Relaxed structures: YIrSi

The amount of Hf in YIrSi was varied, by putting it in place of one Y atom in cells of 48, 24 and 12 atoms. In each cell the atoms and the lattice relaxed.

YIrSi (Pnma), relaxed in vdW-DF3-opt1 (Quantum ESPRESSO):
{"group": "Pnma", "cell": {"a": 6.816, "b": 4.212, "c": 7.396}, "sites": [["Ir", "4c", 0.1581, 0.25, 0.4312], ["Si", "4c", 0.2016, 0.75, 0.6084], ["Y", "4c", 0.0015, 0.25, 0.813]]}

YIrSi (Pnma), relaxed in optB88-vdW (VASP):
{"group": "Pnma", "cell": {"a": 6.852, "b": 4.24, "c": 7.475}, "sites": [["Ir", "4c", 0.1599, 0.25, 0.431], ["Si", "4c", 0.2014, 0.75, 0.608], ["Y", "4c", 0.0022, 0.25, 0.8121]]}

YIrSi (Pnma), relaxed in HSE06 (our DFT code):
{"group": "Pnma", "cell": {"a": 6.789, "b": 4.196, "c": 7.488}, "sites": [["Ir", "4c", 0.1549, 0.25, 0.4386], ["Si", "4c", 0.1995, 0.75, 0.611], ["Y", "4c", 0.0037, 0.25, 0.8117]]}

YIrSi (Pnma), relaxed in HISS (our DFT code):
{"group": "Pnma", "cell": {"a": 6.765, "b": 4.18, "c": 7.491}, "sites": [["Ir", "4c", 0.1537, 0.25, 0.4409], ["Si", "4c", 0.1989, 0.75, 0.612], ["Y", "4c", 0.0042, 0.25, 0.812]]}

YIrSi (Pnma), relaxed in vdW-DF-cx (SIESTA):
{"group": "Pnma", "cell": {"a": 6.816, "b": 4.214, "c": 7.413}, "sites": [["Ir", "4c", 0.1575, 0.25, 0.4325], ["Si", "4c", 0.2029, 0.75, 0.6102], ["Y", "4c", 0.0028, 0.25, 0.8132]]}

Hf substituting for Y in YIrSi (Pnma), 6.25% Hf, relaxed in r2SCAN (our DFT code):
48
Lattice="-6.8206 0 -7.4301 6.8286 0 -7.4375 -6.8246 -8.4089 0.0037" pbc="T T T"
Ir -2.341 -3.143 -14.374
Y -0.009 -1.035 -13.479
Y -3.433 -5.277 -12.532
Si -1.364 -3.154 -11.981
Si -8.15 -7.358 -11.921
Ir -5.664 -7.358 -11.598
Ir -7.867 -5.248 -10.654
Ir -1.043 -1.058 -10.658
Ir -1.078 -5.26 -10.631
Si -5.424 -5.258 -10.312
Si 1.4 -1.049 -10.315
Y -3.383 -3.141 -9.769
Y -10.224 -7.358 -9.745
Hf -3.45 -7.358 -9.693
Y -6.815 -7.358 -8.834
Y -6.799 -3.154 -8.813
Y 0.026 -3.152 -8.817
Si -2.042 -5.271 -8.287
Si 4.783 -1.036 -8.291
Si -8.865 -5.251 -8.233
Si -2.04 -1.056 -8.237
Ir -4.447 -5.303 -7.975
Ir 2.378 -1.004 -7.979
Ir -4.476 -1.065 -7.927
Ir -2.354 -7.358 -6.99
Ir -9.161 -7.358 -6.944
Ir -2.345 -3.164 -6.94
Si -11.592 -7.358 -6.645
Si -4.8 -7.358 -6.632
Si -4.776 -3.168 -6.613
Si 2.049 -3.139 -6.616
Y -6.85 -5.286 -6.028
Y -0.013 -5.272 -6.045
Y -0.025 -1.021 -6.031
Y -3.42 -5.277 -5.116
Y -3.437 -1.029 -5.098
Y 3.404 -1.03 -5.12
Si -1.369 -3.153 -4.547
Si -8.256 -7.358 -4.445
Ir -5.758 -7.358 -4.2
Ir 1.061 -3.157 -4.21
Ir -5.764 -3.149 -4.207
Ir -1.082 -1.046 -3.198
Si -5.462 -5.251 -2.909
Si 1.362 -1.056 -2.912
Y -3.387 -3.166 -2.335
Y -6.815 -7.358 -1.402
Ir -4.48 -5.242 -0.494

Hf substituting for Y in YIrSi (Pnma), 6.25% Hf, relaxed in PBEsol (our DFT code):
48
Lattice="-6.7697 0 -7.3657 6.7785 0 -7.3738 -6.7741 -8.3563 0.004" pbc="T T T"
Ir -2.322 -3.123 -14.246
Y -0.005 -1.034 -13.372
Y -3.405 -5.239 -12.419
Si -1.365 -3.135 -11.88
Si -8.106 -7.312 -11.848
Ir -5.636 -7.312 -11.516
Ir -7.809 -5.218 -10.555
Ir -1.035 -1.049 -10.559
Ir -1.07 -5.229 -10.539
Si -5.367 -5.231 -10.221
Si 1.407 -1.036 -10.225
Y -10.146 -7.312 -9.675
Y -3.36 -3.127 -9.69
Hf -3.407 -7.312 -9.634
Y -6.756 -7.312 -8.746
Y -6.75 -3.137 -8.731
Y 0.024 -3.131 -8.735
Si -8.785 -5.22 -8.175
Si -2.013 -5.239 -8.214
Si -2.011 -1.047 -8.179
Si 4.761 -1.028 -8.218
Ir -4.414 -5.268 -7.898
Ir -4.443 -1.056 -7.867
Ir 2.36 -1 -7.902
Ir -9.095 -7.312 -6.876
Ir -2.341 -7.312 -6.908
Ir -2.326 -3.144 -6.876
Si -11.52 -7.312 -6.571
Si -4.776 -7.312 -6.551
Si -4.752 -3.151 -6.552
Si 2.022 -3.116 -6.556
Y -6.799 -5.247 -5.986
Y -0.01 -5.233 -6.002
Y -0.025 -1.02 -5.99
Y -3.395 -5.237 -5.056
Y 3.38 -1.03 -5.06
Y -3.41 -1.028 -5.049
Si -1.37 -3.132 -4.51
Si -8.209 -7.312 -4.43
Ir -5.725 -7.312 -4.169
Ir -5.72 -3.128 -4.175
Ir 1.054 -3.139 -4.179
Ir -1.074 -1.038 -3.17
Si -5.41 -5.218 -2.873
Si 1.364 -1.049 -2.877
Y -3.364 -3.141 -2.32
Y -6.765 -7.312 -1.375
Ir -4.447 -5.211 -0.497

Hf substituting for Y in YIrSi (Pnma), 6.25% Hf, relaxed in HSE06 (our DFT code):
48
Lattice="-6.7606 0 -7.4815 6.7663 0 -7.4868 -6.7634 -8.362 0.0027" pbc="T T T"
Ir -2.327 -3.125 -14.505
Y -0.026 -1.033 -13.564
Y -3.419 -5.238 -12.621
Si -1.353 -3.135 -12.078
Si -8.078 -7.317 -12.015
Ir -5.622 -7.317 -11.633
Ir -7.788 -5.223 -10.76
Ir -1.024 -1.048 -10.762
Ir -1.066 -5.235 -10.738
Si -5.383 -5.22 -10.357
Si 1.38 -1.051 -10.359
Y -10.122 -7.317 -9.805
Hf -3.41 -7.317 -9.75
Y -3.34 -3.118 -9.829
Y -6.75 -7.317 -8.897
Y -6.727 -3.132 -8.883
Y 0.036 -3.139 -8.886
Si -2.021 -5.237 -8.366
Si 4.743 -1.034 -8.369
Si -8.788 -5.221 -8.307
Si -2.024 -1.05 -8.309
Ir -4.399 -5.269 -8.001
Ir 2.364 -1.002 -8.003
Ir -4.43 -1.056 -7.947
Ir -2.338 -7.317 -7.073
Ir -9.091 -7.317 -7.02
Ir -2.33 -3.146 -7.021
Si -11.489 -7.317 -6.667
Si -4.756 -7.317 -6.665
Si -4.733 -3.148 -6.643
Si 2.031 -3.123 -6.646
Y -6.803 -5.249 -6.066
Y -0.028 -5.238 -6.08
Y -0.039 -1.023 -6.068
Y -3.404 -5.247 -5.161
Y 3.359 -1.025 -5.164
Y -3.422 -1.034 -5.137
Si -1.356 -3.137 -4.594
Si -8.174 -7.317 -4.514
Ir -5.72 -7.317 -4.202
Ir -5.719 -3.135 -4.202
Ir 1.044 -3.136 -4.205
Ir -1.069 -1.036 -3.253
Si -5.414 -5.225 -2.913
Si 1.349 -1.046 -2.915
Y -3.343 -3.154 -2.344
Y -6.738 -7.317 -1.416
Ir -4.432 -5.216 -0.463

Hf substituting for Y in YIrSi (Pnma), 6.25% Hf, relaxed in HISS (our DFT code):
48
Lattice="-6.743 0 -7.4725 6.7484 0 -7.4776 -6.7457 -8.329 0.0026" pbc="T T T"
Ir -2.333 -3.112 -14.496
Y -0.029 -1.029 -13.551
Y -3.412 -5.218 -12.602
Si -1.349 -3.12 -12.07
Si -8.054 -7.288 -12
Ir -5.616 -7.288 -11.61
Ir -7.758 -5.203 -10.754
Ir -1.012 -1.044 -10.757
Ir -1.056 -5.213 -10.733
Si -5.371 -5.199 -10.339
Si 1.375 -1.048 -10.342
Y -10.092 -7.288 -9.795
Y -3.328 -3.105 -9.821
Hf -3.401 -7.288 -9.738
Y -6.732 -7.288 -8.882
Y -6.706 -3.12 -8.868
Y 0.039 -3.127 -8.871
Si -2.015 -5.216 -8.362
Si 4.73 -1.031 -8.365
Si -8.766 -5.201 -8.3
Si -2.02 -1.046 -8.302
Ir -4.38 -5.247 -7.984
Ir 2.366 -1 -7.987
Ir -4.408 -1.052 -7.929
Ir -2.338 -7.288 -7.075
Ir -9.074 -7.288 -7.017
Ir -2.336 -3.135 -7.021
Si -11.457 -7.288 -6.657
Si -4.74 -7.288 -6.657
Si -4.719 -3.134 -6.629
Si 2.027 -3.112 -6.632
Y -6.788 -5.227 -6.062
Y -0.031 -5.218 -6.076
Y -0.042 -1.02 -6.064
Y -3.398 -5.228 -5.152
Y 3.347 -1.019 -5.155
Y -3.415 -1.029 -5.127
Si -1.352 -3.126 -4.595
Si -8.147 -7.288 -4.515
Ir -5.712 -7.288 -4.191
Ir -5.716 -3.126 -4.188
Ir 1.029 -3.121 -4.191
Ir -1.059 -1.034 -3.258
Si -5.402 -5.205 -2.905
Si 1.344 -1.042 -2.908
Y -3.331 -3.141 -2.346
Y -6.717 -7.288 -1.413
Ir -4.41 -5.195 -0.454

Hf substituting for Y in YIrSi (Pnma), 12.5% Hf, relaxed in r2SCAN (our DFT code):
24
Lattice="-6.7985 -4.1873 0.0068 6.7985 -4.1873 -0.0068 -0.0074 4.1873 7.4331" pbc="T T T"
Ir 4.446 -3.14 0.447
Ir -2.33 -3.14 0.482
Si -4.76 -3.14 0.777
Si 2.015 -3.14 0.829
Y -0.035 -5.226 1.395
Y -0.035 -1.054 1.395
Y -3.429 -1.07 2.331
Y 3.37 -1.023 2.324
Si 5.444 -3.14 2.906
Si -1.422 -3.14 2.966
Ir 1.056 -3.14 3.235
Ir 1.124 1.047 3.254
Ir -1.07 -5.224 4.238
Ir -1.07 -1.057 4.238
Si 1.383 -1.039 4.546
Si -5.415 -1.055 4.553
Y 3.416 -3.14 5.1
Hf -3.43 -3.14 5.161
Y 0.014 -3.14 6.04
Y 0.01 1.047 6.039
Si -2.04 -1.068 6.585
Si 4.759 -1.026 6.578
Ir -4.445 -1.1 6.892
Ir 2.354 -0.994 6.885

Hf substituting for Y in YIrSi (Pnma), 12.5% Hf, relaxed in PBEsol (our DFT code):
24
Lattice="-6.7461 -4.1607 0.0073 6.7461 -4.1607 -0.0073 -0.0079 4.1607 7.3776" pbc="T T T"
Ir -2.312 -3.121 0.484
Ir 4.408 -3.121 0.453
Si -4.737 -3.121 0.785
Si 1.988 -3.121 0.837
Y -0.034 -5.195 1.376
Y -0.034 -1.046 1.376
Y -3.404 -1.062 2.324
Y 3.343 -1.019 2.317
Si -1.422 -3.121 2.925
Si 5.387 -3.121 2.867
Ir 1.044 -3.121 3.208
Ir 1.107 1.04 3.22
Ir -1.062 -5.192 4.204
Ir -1.062 -1.049 4.204
Si -5.361 -1.05 4.525
Si 1.385 -1.031 4.518
Hf -3.391 -3.121 5.098
Y 3.391 -3.121 5.055
Y 0.014 -3.121 6.004
Y 0.014 1.04 6.002
Si -2.012 -1.06 6.533
Si 4.734 -1.021 6.526
Ir -4.412 -1.089 6.849
Ir 2.334 -0.991 6.842

Hf substituting for Y in YIrSi (Pnma), 12.5% Hf, relaxed in HSE06 (our DFT code):
24
Lattice="-6.7436 -4.1659 0.005 6.7436 -4.1659 -0.005 -0.0053 4.1659 7.4715" pbc="T T T"
Ir 4.406 -3.124 0.427
Ir -2.32 -3.124 0.463
Si -4.721 -3.124 0.799
Si 1.998 -3.124 0.843
Y -0.047 -5.2 1.407
Y -0.047 -1.049 1.407
Y -3.414 -1.057 2.336
Y 3.33 -1.026 2.331
Si 5.397 -3.124 2.911
Si -1.404 -3.124 2.951
Ir 1.042 -3.124 3.274
Ir 1.1 1.041 3.301
Ir -1.053 -5.196 4.234
Ir -1.053 -1.053 4.234
Si -5.374 -1.043 4.594
Si 1.37 -1.04 4.589
Y 3.403 -3.124 5.132
Hf -3.387 -3.124 5.199
Y 0.025 -3.124 6.063
Y 0.02 1.041 6.066
Si -2.014 -1.057 6.602
Si 4.729 -1.026 6.597
Ir 2.346 -0.995 6.946
Ir -4.397 -1.088 6.951

Hf substituting for Y in YIrSi (Pnma), 12.5% Hf, relaxed in HISS (our DFT code):
24
Lattice="-6.7273 -4.1501 0.0048 6.7273 -4.1501 -0.0048 -0.0051 4.1501 7.4567" pbc="T T T"
Ir 4.387 -3.113 0.416
Ir -2.323 -3.113 0.457
Si -4.706 -3.113 0.799
Si 1.995 -3.113 0.845
Y -0.05 -5.182 1.401
Y -0.05 -1.043 1.401
Y -3.408 -1.052 2.334
Y 3.319 -1.023 2.329
Si -1.398 -3.113 2.939
Si 5.385 -3.113 2.904
Ir 1.03 -3.113 3.273
Ir 1.086 1.038 3.303
Ir -1.042 -5.177 4.22
Ir -1.042 -1.049 4.22
Si -5.362 -1.039 4.589
Si 1.365 -1.036 4.584
Y 3.398 -3.113 5.118
Hf -3.377 -3.113 5.189
Y 0.028 -3.113 6.054
Y 0.023 1.038 6.059
Si -2.01 -1.051 6.584
Si 4.718 -1.024 6.579
Ir -4.378 -1.084 6.942
Ir 2.349 -0.991 6.937

Hf substituting for Y in YIrSi (Pnma), 25% Hf, relaxed in r2SCAN (our DFT code):
12
Lattice="0 -4.1421 0 -6.7362 0 0.0122 0.0132 0 -7.4667" pbc="T T T"
Ir -2.316 -3.107 -7.026
Si -4.735 -3.107 -6.657
Y -0.052 -1.036 -6.06
Y -3.409 -1.036 -5.119
Si -1.391 -3.107 -4.493
Ir -5.622 -3.107 -4.177
Ir -1.07 -1.036 -3.186
Si -5.315 -1.036 -2.874
Hf -3.349 -3.107 -2.294
Y -6.697 -3.107 -1.394
Si -2.003 -1.036 -0.878
Ir -4.379 -1.036 -0.57

Hf substituting for Y in YIrSi (Pnma), 25% Hf, relaxed in PBEsol (our DFT code):
12
Lattice="0 -4.1158 0 -6.6838 0 0.0129 0.014 0 -7.4177" pbc="T T T"
Ir -2.299 -3.087 -6.969
Si -4.71 -3.087 -6.593
Y -0.052 -1.029 -6.031
Y -3.385 -1.029 -5.074
Si -1.393 -3.087 -4.489
Ir -5.588 -3.087 -4.154
Ir -1.057 -1.029 -3.175
Si -5.261 -1.029 -2.849
Hf -3.312 -3.087 -2.299
Y -6.639 -3.087 -1.373
Si -1.976 -1.029 -0.874
Ir -4.348 -1.029 -0.549

Hf substituting for Y in YIrSi (Pnma), 25% Hf, relaxed in vdW-DF3-opt1 (Quantum ESPRESSO):
12
Lattice="0 -4.1325 0 -6.7016 0 0.0147 0.016 0 -7.4413" pbc="T T T"
Ir -2.293 -3.099 -6.984
Si -4.722 -3.099 -6.625
Y -0.049 -1.033 -6.044
Y -3.391 -1.033 -5.094
Si -1.397 -3.099 -4.49
Ir -5.586 -3.099 -4.172
Ir -1.071 -1.033 -3.174
Si -5.273 -1.033 -2.866
Hf -3.324 -3.099 -2.3
Y -6.659 -3.099 -1.383
Si -1.982 -1.033 -0.867
Ir -4.366 -1.033 -0.562

Hf substituting for Y in YIrSi (Pnma), 25% Hf, relaxed in optB88-vdW (VASP):
12
Lattice="0 -4.1588 0 -6.7443 0 0.0157 0.017 0 -7.5161" pbc="T T T"
Ir -2.296 -3.119 -7.049
Si -4.75 -3.119 -6.698
Y -0.053 -1.04 -6.099
Y -3.417 -1.04 -5.149
Si -1.401 -3.119 -4.53
Ir -5.605 -3.119 -4.214
Ir -1.094 -1.04 -3.199
Si -5.312 -1.04 -2.896
Hf -3.342 -3.119 -2.317
Y -6.698 -3.119 -1.402
Si -1.995 -1.04 -0.871
Ir -4.4 -1.04 -0.579

Hf substituting for Y in YIrSi (Pnma), 25% Hf, relaxed in HSE06 (our DFT code):
12
Lattice="0 -4.1247 0 -6.6996 0 0.0112 0.0119 0 -7.4774" pbc="T T T"
Ir -2.31 -3.094 -7.042
Si -4.709 -3.094 -6.66
Y -0.061 -1.031 -6.065
Y -3.401 -1.031 -5.13
Si -1.387 -3.094 -4.516
Ir -5.606 -3.094 -4.175
Ir -1.059 -1.031 -3.201
Si -5.293 -1.031 -2.871
Hf -3.319 -3.094 -2.296
Y -6.653 -3.094 -1.398
Si -1.982 -1.031 -0.883
Ir -4.346 -1.031 -0.56

Hf substituting for Y in YIrSi (Pnma), 25% Hf, relaxed in HISS (our DFT code):
12
Lattice="0 -4.1107 0 -6.6803 0 0.0104 0.0111 0 -7.4604" pbc="T T T"
Ir -2.311 -3.083 -7.034
Si -4.694 -3.083 -6.642
Y -0.065 -1.028 -6.054
Y -3.395 -1.028 -5.117
Si -1.382 -3.083 -4.509
Ir -5.6 -3.083 -4.161
Ir -1.048 -1.028 -3.197
Si -5.279 -1.028 -2.86
Hf -3.307 -3.083 -2.291
Y -6.631 -3.083 -1.392
Si -1.976 -1.028 -0.887
Ir -4.327 -1.028 -0.555

Hf substituting for Y in YIrSi (Pnma), 25% Hf, relaxed in vdW-DF-cx (SIESTA):
12
Lattice="0 -4.1358 0 -6.6997 0 0.0142 0.0154 0 -7.4617" pbc="T T T"
Ir -2.296 -3.102 -7.004
Si -4.73 -3.102 -6.628
Y -0.058 -1.034 -6.065
Y -3.399 -1.034 -5.105
Si -1.405 -3.102 -4.523
Ir -5.595 -3.102 -4.181
Ir -1.065 -1.034 -3.193
Si -5.264 -1.034 -2.865
Hf -3.31 -3.102 -2.311
Y -6.647 -3.102 -1.384
Si -1.972 -1.034 -0.877
Ir -4.365 -1.034 -0.548
